Crystal record: Hf2Se3S (Cm)

This crystal was modelled from HfS2 (P-3m1) by replacing 75% of the S by Se in an ordered pattern.

Method
The geometry is from PBE+D3(BJ) (GPAW, 400 eV cutoff) under symmetry constraints. Single-point runs followed with the hybrid HSE06@PBE (GPAW). Values from the machine-learned potential PET-MAD-S 1.6+D3(BJ) follow a separate relaxation.

Computing times, on virtual CPUs of a shared server
Method | k-points | One run
PBE+D3(BJ) (GPAW) | 7×7×7 | 3.5 min on 2 CPUs
HSE06@PBE (GPAW) | 4×4×4 | 8.6 min on 2 CPUs
PET-MAD-S 1.6+D3(BJ) | n/a | under 1 s on 1 CPU
One run is the wall time to compute the 6-atom cell from scratch, at fixed geometry with those k-points, plus any analysis of its bands, orbitals and charges, which differs between methods.

The formation energy's elemental references include the S8 molecule.

Structure
The crystal is monoclinic (Cm). Its primitive cell in POSCAR format:
Hf2Se3S
1.0
-1.8453 3.1961 0
-5.5248 -3.1898 0.001
3.6841 -0.0037 6.0091
Se S Hf
3 1 2
Direct
0.3645 0.0317 0.7289
0.6313 0.9664 0.2625
0.1307 0.4625 0.2614
0.88 0.5459 0.7599
0.9969 0.9943 0.9939
0.4967 0.4991 0.9934

Stability
At 0 K, PET-MAD-S 1.6+D3(BJ) finds no imaginary vibration in a supercell of 24 atoms.

Properties
Property | Method and value
Band gap (eV) | PBE+D3(BJ) gives 0.38, HSE06@PBE gives 1.14
Formation energy (eV/atom) | PBE+D3(BJ) gives −1.426, PET-MAD-S 1.6+D3(BJ) gives −1.635
Volume per atom (Å³) | PBE+D3(BJ) gives 23.58, PET-MAD-S 1.6+D3(BJ) gives 24.54
Bulk modulus (GPa) | PET-MAD-S 1.6+D3(BJ) gives 33
Harmonic-mean hole mass (m_e) | PBE+D3(BJ) gives 0.32

In PBE+D3(BJ) the gap is nearly direct in this ordered cell; the valence edge is mainly Se p; the conduction edge is mainly Hf d.

Experiment
The measured band gap is 1.349 eV at 300 K (Lin et al., 2022; on samples of about this composition whose sites are disordered), while HSE06@PBE gives 1.14 eV.